Relaxed structures: W

One point defect at a time was put into pure W: W interstitial; H interstitial. The perfect cell has 32 atoms. Its lattice was held, and the atoms relaxed.

A neutral W interstitial in W (Im-3m), 32-atom cell, relaxed in PBEsol (Quantum ESPRESSO):
{"group": "I-42m", "cell": {"a": 8.919, "c": 12.613}, "sites": [["W", "2b", 0, 0, 0.5], ["W", "8i", 0.1185, 0.1185, 0.936], ["W", "8i", 0.121, 0.121, 0.6842], ["W", "8i", 0.1281, 0.1281, 0.1867], ["W", "8i", 0.1633, 0.1633, 0.4181], ["W", "16j", 0.1108, 0.3698, 0.8078], ["W", "16j", 0.124, 0.375, 0.0627]]}

A neutral H interstitial in W (Im-3m), 32-atom cell, relaxed in PBEsol (Quantum ESPRESSO):
{"group": "I-42m", "cell": {"a": 8.919, "c": 12.613}, "sites": [["H", "2b", 0, 0, 0.5], ["W", "8i", 0.1246, 0.1246, 0.9374], ["W", "8i", 0.1251, 0.1251, 0.1872], ["W", "8i", 0.1253, 0.1253, 0.6879], ["W", "8i", 0.1296, 0.1296, 0.4352], ["W", "16j", 0.1239, 0.3746, 0.812], ["W", "16j", 0.1247, 0.375, 0.0626]]}
